Relaxed structures: Zr4NbN4

Films of Zr4NbN4 with (100) faces were cut to different thicknesses. Each has the bulk's composition, and bare surfaces. Indices refer to the conventional cell of the ordered crystal (I4/m). The in-plane lattice was held at the bulk's, and all atoms relaxed.

The (100) surface of Zr4NbN4 (I4/m), 3.5 Å film, relaxed in r2SCAN:
9
Lattice="7.1129 0 0 0 4.6279 0 0 0 15.8621" pbc="T T F"
N 6.833 0 6.47
Zr 6.758 2.314 6.504
N 1.51 2.314 7.46
Zr 1.555 0 7.666
Nb 3.556 2.314 7.931
Zr 5.558 0 8.196
N 5.603 2.314 8.402
N 0.28 0 9.392
Zr 0.355 2.314 9.358

The (100) surface of Zr4NbN4 (I4/m), 3.5 Å film, relaxed in PBEsol:
9
Lattice="7.0628 0 0 0 4.5921 0 0 0 15.8621" pbc="T T F"
N 6.75 0 6.483
Zr 6.684 2.296 6.529
N 1.514 2.296 7.417
Zr 1.529 0 7.631
Nb 3.531 2.296 7.931
Zr 5.534 0 8.231
N 5.549 2.296 8.445
Zr 0.379 2.296 9.333
N 0.313 0 9.38

The (100) surface of Zr4NbN4 (I4/m), 7.1 Å film, relaxed in r2SCAN:
18
Lattice="7.1129 0 0 0 4.6279 0 0 0 19.3935" pbc="T T F"
N 6.683 0 6.49
Zr 6.694 2.314 6.558
N 1.606 2.314 7.14
Zr 1.556 0 7.308
Nb 3.502 2.314 8.191
N 5.637 2.314 8.414
Zr 5.623 0 8.487
N 0.717 0 9.27
Zr 0.664 2.314 9.305
Zr 2.892 0 10.089
N 2.839 2.314 10.123
Zr 5.046 2.314 10.906
N 5.032 0 10.98
Nb 0.054 0 11.202
Zr 2.001 2.314 12.085
N 1.95 0 12.253
Zr 3.975 0 12.836
N 3.986 2.314 12.903

The (100) surface of Zr4NbN4 (I4/m), 7.1 Å film, relaxed in PBEsol:
18
Lattice="7.0628 0 0 0 4.5921 0 0 0 19.3935" pbc="T T F"
N 6.618 0 6.515
Zr 6.62 2.296 6.595
N 1.594 2.296 7.154
Zr 1.526 0 7.321
Nb 3.477 2.296 8.19
Zr 5.601 0 8.526
N 5.592 2.296 8.472
N 0.709 0 9.285
Zr 0.668 2.296 9.294
Zr 2.863 0 10.1
N 2.823 2.296 10.109
N 5.002 0 10.921
Zr 4.993 2.296 10.867
Nb 0.054 0 11.203
Zr 2.006 2.296 12.072
N 1.938 0 12.239
Zr 3.974 0 12.798
N 3.976 2.296 12.878

The (100) surface of Zr4NbN4 (I4/m), 10.6 Å film, relaxed in r2SCAN:
27
Lattice="7.1129 0 0 0 4.6279 0 0 0 22.9249" pbc="T T F"
N 6.648 0 6.484
Zr 6.638 2.314 6.568
N 1.512 2.314 7.185
Zr 1.5 0 7.34
Nb 3.445 2.314 8.116
Zr 5.647 0 8.497
N 5.63 2.314 8.468
N 0.673 0 9.338
Zr 0.682 2.314 9.353
Zr 2.858 0 10.077
N 2.839 2.314 10.091
N 5.018 0 10.745
Zr 4.993 2.314 10.718
Nb 0 0 11.462
N 2.095 0 12.18
Zr 2.12 2.314 12.207
Zr 4.254 0 12.848
N 4.274 2.314 12.834
N 6.44 0 13.587
Zr 6.431 2.314 13.572
Zr 1.466 0 14.428
N 1.483 2.314 14.457
Nb 3.668 2.314 14.809
Zr 5.613 0 15.585
N 5.601 2.314 15.74
N 0.465 0 16.441
Zr 0.475 2.314 16.357

The (100) surface of Zr4NbN4 (I4/m), 10.6 Å film, relaxed in PBEsol:
27
Lattice="7.0628 0 0 0 4.5921 0 0 0 22.9249" pbc="T T F"
N 6.586 0 6.513
Zr 6.576 2.296 6.608
N 1.511 2.296 7.207
Zr 1.475 0 7.364
Nb 3.424 2.296 8.131
Zr 5.627 0 8.542
N 5.584 2.296 8.51
N 0.67 0 9.358
Zr 0.68 2.296 9.352
Zr 2.822 0 10.108
N 2.822 2.296 10.085
N 4.986 0 10.745
Zr 4.948 2.296 10.72
Nb 0 0 11.462
N 2.077 0 12.18
Zr 2.115 2.296 12.205
Zr 4.24 0 12.817
N 4.241 2.296 12.84
N 6.393 0 13.566
Zr 6.383 2.296 13.573
Zr 1.436 0 14.383
N 1.479 2.296 14.415
Nb 3.638 2.296 14.794
Zr 5.587 0 15.561
N 5.552 2.296 15.718
Zr 0.487 2.296 16.317
N 0.477 0 16.412

The (100) surface of Zr4NbN4 (I4/m), 14.1 Å film, relaxed in r2SCAN:
36
Lattice="7.1129 0 0 0 4.6279 0 0 0 26.4564" pbc="T T F"
N 6.645 0 6.479
Zr 6.641 2.314 6.555
N 1.515 2.314 7.166
Zr 1.503 0 7.326
Nb 3.454 2.314 8.107
Zr 5.648 0 8.491
N 5.631 2.314 8.459
N 0.675 0 9.318
Zr 0.674 2.314 9.328
Zr 2.861 0 10.076
N 2.84 2.314 10.069
N 4.996 0 10.744
Zr 4.993 2.314 10.714
Nb 7.088 0 11.426
N 2.105 0 12.162
Zr 2.157 2.314 12.169
Zr 4.282 0 12.883
N 4.256 2.314 12.887
N 6.413 0 13.57
Zr 6.388 2.314 13.573
Zr 1.4 0 14.287
N 1.451 2.314 14.294
Nb 3.581 2.314 15.03
Zr 5.676 0 15.742
N 5.673 2.314 15.713
N 0.716 0 16.387
Zr 0.696 2.314 16.38
Zr 2.883 0 17.128
N 2.881 2.314 17.139
N 5.038 0 17.997
Zr 5.021 2.314 17.965
Nb 0.103 0 18.35
Zr 2.053 2.314 19.13
N 2.042 0 19.29
Zr 4.028 0 19.901
N 4.024 2.314 19.978

The (100) surface of Zr4NbN4 (I4/m), 14.1 Å film, relaxed in PBEsol:
36
Lattice="7.0628 0 0 0 4.5921 0 0 0 26.4564" pbc="T T F"
N 6.586 0 6.518
Zr 6.577 2.296 6.608
N 1.514 2.296 7.203
Zr 1.479 0 7.358
Nb 3.436 2.296 8.131
Zr 5.628 0 8.544
N 5.589 2.296 8.515
Zr 0.676 2.296 9.344
N 0.673 0 9.351
Zr 2.829 0 10.112
N 2.824 2.296 10.076
Zr 4.946 2.296 10.729
N 4.971 0 10.759
Nb 7.043 0 11.445
N 2.082 0 12.168
Zr 2.148 2.296 12.184
Zr 4.258 0 12.866
N 4.227 2.296 12.897
N 6.367 0 13.559
Zr 6.336 2.296 13.59
Zr 1.383 0 14.273
N 1.45 2.296 14.288
Nb 3.552 2.296 15.012
Zr 5.648 0 15.728
N 5.623 2.296 15.698
Zr 0.702 2.296 16.344
N 0.707 0 16.38
Zr 2.855 0 17.112
N 2.858 2.296 17.106
N 5.005 0 17.942
Zr 4.966 2.296 17.912
Nb 0.096 0 18.325
Zr 2.052 2.296 19.098
N 2.017 0 19.253
Zr 4.017 0 19.848
N 4.008 2.296 19.938
